Relaxed structures from a DFT study of SnO2 (P42/mnm) with Nb on 6.25% of the Sn sites (1.7×10²¹ cm⁻³); periodic array of neutral dopants, at the undoped r2SCAN lattice

They can include metastable forms, forms that only their symmetry keeps from distorting, and reference structures, such as a clean host or a free molecule. Many lattices were held, and may come from another functional.

A doped cell (NbSn15O32, net moment 0.8 μB), relaxed in r2SCAN on the undoped crystal's lattice:
{"group": "Fmmm", "cell": {"a": 12.804, "b": 13.461, "c": 13.461}, "sites": [["Nb", "4a", 0, 0, 0], ["O", "8i", 0, 0, 0.15], ["O", "8i", 0, 0, 0.3464], ["O", "16j", 0.25, 0.25, 0.0972], ["O", "16m", 0, 0.25, 0.4027], ["O", "16n", 0.2498, 0, 0.1529], ["O", "16o", 0.1239, 0.0959, 0], ["O", "16o", 0.1244, 0.0974, 0.5], ["O", "32p", 0.1248, 0.1526, 0.2492], ["Sn", "4b", 0, 0, 0.5], ["Sn", "8c", 0, 0.25, 0.25], ["Sn", "8f", 0.25, 0.25, 0.25], ["Sn", "8g", 0.249, 0, 0.5], ["Sn", "16n", 0.1252, 0, 0.2502], ["Sn", "16o", 0.1249, 0.2496, 0]]}
